Relaxed structures: VNiSi

In VNiSi, one Si atom in 12 (next to 4 Ni) was replaced by Ge, As or In. All runs used one cell of 36 atoms, in which the atoms and the lattice relaxed.

VNiSi (P3m1), spin-polarized, relaxed in r2SCAN:
{"group": "P3m1", "cell": {"a": 3.799, "c": 9.742}, "sites": [["Ni", "1a", 0, 0, 0.9842], ["Ni", "1b", "1/3", "2/3", 0.3506], ["Ni", "1c", "2/3", "1/3", 0.6659], ["Si", "1b", "1/3", "2/3", 0.5857], ["Si", "1c", "2/3", "1/3", 0.4155], ["Si", "1c", "2/3", "1/3", 0.9126], ["V", "1a", 0, 0, 0.2518], ["V", "1a", 0, 0, 0.7499], ["V", "1b", "1/3", "2/3", 0.0837]]}

Ge substituting for Si (next to 4 Ni) in VNiSi (P3m1), 1 in 12, spin-polarized, relaxed in r2SCAN:
{"group": "P3m1", "cell": {"a": 7.618, "c": 9.747}, "sites": [["Ge", "1a", 0, 0, 0.4119], ["Ni", "1a", 0, 0, 0.654], ["Ni", "1b", "1/3", "2/3", 0.0149], ["Ni", "1c", "2/3", "1/3", 0.3336], ["Ni", "3d", 0.1691, 0.3383, 0.3326], ["Ni", "3d", 0.3334, 0.1667, 0.0157], ["Ni", "3d", 0.5004, 0.0007, 0.6494], ["Si", "1c", "2/3", "1/3", 0.0865], ["Si", "1c", "2/3", "1/3", 0.5839], ["Si", "3d", 0.0002, 0.5001, 0.4139], ["Si", "3d", 0.1668, 0.3336, 0.0868], ["Si", "3d", 0.1675, 0.3349, 0.5875], ["V", "1a", 0, 0, 0.917], ["V", "1b", "1/3", "2/3", 0.2493], ["V", "1b", "1/3", "2/3", 0.7489], ["V", "3d", 0.335, 0.1675, 0.2493], ["V", "3d", 0.335, 0.1675, 0.7484], ["V", "3d", 0.5002, 0.0003, 0.9164]]}

Ge substituting for Si (next to 4 Ni) in VNiSi (P3m1), 1 in 12, spin-polarized, relaxed in PBEsol:
{"group": "P3m1", "cell": {"a": 7.587, "c": 9.681}, "sites": [["Ge", "1a", 0, 0, 0.4117], ["Ni", "1a", 0, 0, 0.6546], ["Ni", "1b", "1/3", "2/3", 0.0138], ["Ni", "1c", "2/3", "1/3", 0.3328], ["Ni", "3d", 0.1691, 0.3381, 0.3318], ["Ni", "3d", 0.3333, 0.1666, 0.0147], ["Ni", "3d", 0.5004, 0.0008, 0.6496], ["Si", "1c", "2/3", "1/3", 0.0858], ["Si", "1c", "2/3", "1/3", 0.5858], ["Si", "3d", 0.0002, 0.5001, 0.4133], ["Si", "3d", 0.1668, 0.3336, 0.0861], ["Si", "3d", 0.1673, 0.3347, 0.5896], ["V", "1a", 0, 0, 0.9185], ["V", "1b", "1/3", "2/3", 0.2484], ["V", "1b", "1/3", "2/3", 0.7489], ["V", "3d", 0.3349, 0.1674, 0.2485], ["V", "3d", 0.3353, 0.1677, 0.7485], ["V", "3d", 0.5, 0.0001, 0.9177]]}

As substituting for Si (next to 4 Ni) in VNiSi (P3m1), 1 in 12, spin-polarized, relaxed in r2SCAN:
{"group": "P3m1", "cell": {"a": 7.624, "c": 9.753}, "sites": [["As", "1a", 0, 0, 0.4052], ["Ni", "1a", 0, 0, 0.6441], ["Ni", "1b", "1/3", "2/3", 0.0173], ["Ni", "1c", "2/3", "1/3", 0.3333], ["Ni", "3d", 0.1692, 0.3384, 0.333], ["Ni", "3d", 0.3338, 0.1669, 0.0141], ["Ni", "3d", 0.5014, 0.0028, 0.6499], ["Si", "1c", "2/3", "1/3", 0.0851], ["Si", "1c", "2/3", "1/3", 0.5838], ["Si", "3d", 0.1664, 0.3327, 0.0861], ["Si", "3d", 0.1701, 0.3401, 0.5934], ["Si", "3d", 0.5002, 0.0003, 0.4148], ["V", "1a", 0, 0, 0.9126], ["V", "1b", "1/3", "2/3", 0.2512], ["V", "1b", "1/3", "2/3", 0.7531], ["V", "3d", 0.001, 0.5005, 0.917], ["V", "3d", 0.3338, 0.1669, 0.7485], ["V", "3d", 0.3368, 0.1684, 0.2481]]}

As substituting for Si (next to 4 Ni) in VNiSi (P3m1), 1 in 12, spin-polarized, relaxed in PBEsol:
{"group": "P3m1", "cell": {"a": 7.592, "c": 9.685}, "sites": [["As", "1a", 0, 0, 0.4057], ["Ni", "1a", 0, 0, 0.645], ["Ni", "1b", "1/3", "2/3", 0.0175], ["Ni", "1c", "2/3", "1/3", 0.3318], ["Ni", "3d", 0.1688, 0.3376, 0.3318], ["Ni", "3d", 0.3339, 0.167, 0.0134], ["Ni", "3d", 0.5017, 0.0033, 0.65], ["Si", "1c", "2/3", "1/3", 0.084], ["Si", "1c", "2/3", "1/3", 0.5858], ["Si", "3d", 0.1662, 0.3324, 0.0855], ["Si", "3d", 0.1698, 0.3397, 0.5959], ["Si", "3d", 0.5001, 0.0002, 0.4142], ["V", "1a", 0, 0, 0.9137], ["V", "1b", "1/3", "2/3", 0.2505], ["V", "1b", "1/3", "2/3", 0.7537], ["V", "3d", 0.0025, 0.5013, 0.9178], ["V", "3d", 0.3335, 0.1667, 0.7486], ["V", "3d", 0.3368, 0.1684, 0.2471]]}

In substituting for Si (next to 4 Ni) in VNiSi (P3m1), 1 in 12, spin-polarized, relaxed in r2SCAN:
{"group": "P3m1", "cell": {"a": 7.665, "c": 9.775}, "sites": [["In", "1a", 0, 0, 0.421], ["Ni", "1a", 0, 0, 0.6758], ["Ni", "1b", "1/3", "2/3", 0.0091], ["Ni", "1c", "2/3", "1/3", 0.3338], ["Ni", "3d", 0.1738, 0.3476, 0.3271], ["Ni", "3d", 0.3333, 0.1666, 0.0152], ["Ni", "3d", 0.5001, 0.0001, 0.6491], ["Si", "1c", "2/3", "1/3", 0.0863], ["Si", "1c", "2/3", "1/3", 0.5826], ["Si", "3d", 0.0016, 0.5008, 0.4119], ["Si", "3d", 0.1674, 0.3348, 0.0857], ["Si", "3d", 0.168, 0.336, 0.5902], ["V", "1a", 0, 0, 0.9247], ["V", "1b", "1/3", "2/3", 0.2447], ["V", "1b", "1/3", "2/3", 0.7467], ["V", "3d", 0.3372, 0.1686, 0.2475], ["V", "3d", 0.3397, 0.1698, 0.749], ["V", "3d", 0.5019, 0.0039, 0.9162]]}

In substituting for Si (next to 4 Ni) in VNiSi (P3m1), 1 in 12, spin-polarized, relaxed in PBEsol:
{"group": "P3m1", "cell": {"a": 7.626, "c": 9.714}, "sites": [["In", "1a", 0, 0, 0.4262], ["Ni", "1a", 0, 0, 0.6864], ["Ni", "1b", "1/3", "2/3", 0.0016], ["Ni", "1c", "2/3", "1/3", 0.3313], ["Ni", "3d", 0.0005, 0.5002, 0.6455], ["Ni", "3d", 0.173, 0.3461, 0.3256], ["Ni", "3d", 0.3304, 0.1652, 0.0148], ["Si", "1c", "2/3", "1/3", 0.0859], ["Si", "1c", "2/3", "1/3", 0.578], ["Si", "3d", 0.0025, 0.5012, 0.4096], ["Si", "3d", 0.1654, 0.3308, 0.598], ["Si", "3d", 0.1686, 0.3372, 0.0838], ["V", "1a", 0, 0, 0.9294], ["V", "1b", "1/3", "2/3", 0.242], ["V", "1b", "1/3", "2/3", 0.7439], ["V", "3d", 0.3351, 0.1676, 0.2473], ["V", "3d", 0.3529, 0.1764, 0.7505], ["V", "3d", 0.5041, 0.0081, 0.9166]]}
